Computed properties of ScIn2AlN4 (I4/mmm)

The starting structure is that of ScN (Fm-3m), with 1/2 of the Sc replaced by In and 1/4 of the Sc replaced by Al in one ordered arrangement.

VASP relaxed the cell in r2SCAN, with PBE PAW potentials (N, Al, Sc_sv, In_d), a 520 eV cutoff, Gaussian smearing of 0.1 eV. That geometry also served for the hybrid HSE06 (VASP). A copy was also relaxed with PBEsol (Quantum ESPRESSO).

Computing times, on virtual CPUs of a shared Intel Xeon server
Method | k-points | One run
r2SCAN (VASP) | 11×11×11 | not given
r2SCAN (GPAW) | 11×11×11 | 16 min on 8 CPUs
PBEsol (Quantum ESPRESSO) | 11×11×11 | not given
MS-PBEl (VASP) | 11×11×11 | not given
CAM-B3LYP (VASP) | 4×4×4 | not given
HSE06 (VASP) | 10×10×10 | not given
RPA@r2SCAN (VASP) | n/a | not given
One run is the wall time to compute the 8-atom cell from scratch, at fixed geometry with those k-points, plus any analysis of its bands, orbitals and charges, which differs between methods. HSE06 (VASP) takes its exact exchange from every second k-point along each axis. Semilocal runs correct the energies, forces and stresses of CAM-B3LYP (VASP) for a coarse k-mesh, and a single run's time leaves them out. The RPA's time for a cell covers about twenty starts of its program, on the primitive cell and several k-meshes, which count as one run.

A machine-learned potential finds that this structure, once disturbed, distorts and gains at least 197 meV per atom.

{"space_group": "I4/mmm (No. 139)", "abc_angstrom": [4.531, 4.531, 8.903], "angles": [90, 90, 90], "sites": [["N", "4e", 0, 0, 0.2299], ["N", "4c", 0, 0.5, 0], ["Al", "2a", 0, 0, 0], ["Sc", "2b", 0, 0, 0.5], ["In", "4d", 0, 0.5, 0.25]]}

Property | Method and value
Band gap (eV) | r2SCAN gives 1.44, HSE06 gives 2.03, PBEsol gives 0.98
Formation energy (eV/atom) | r2SCAN gives −0.734, PBEsol gives −0.645
Volume per atom (Å³) | r2SCAN gives 11.42, PBEsol gives 11.27
Harmonic-mean electron mass (m_e) | r2SCAN gives 0.168

In r2SCAN the gap is indirect; the valence edge is mainly N p; the conduction edge is mainly In s and N s. CAM-B3LYP typically makes a semiconductor's gap 2.5 eV too wide. The hybrid CAM-B3LYP in the program VASP disagrees on the band gap, giving 4.79 eV.

At 0 K, the machine-learned potential MACE-MPA-0 finds it unstable, with imaginary vibration at the zone centre (down to 250i cm⁻¹). The RPA's numerical error is about 5 meV per atom in a crystal with a clear gap and 15 in one without, or at times three times that, so it doesn't resolve smaller differences. In RPA@r2SCAN (VASP), at the r2SCAN geometry, this crystal's formation energy from the elements is −0.674 eV/atom.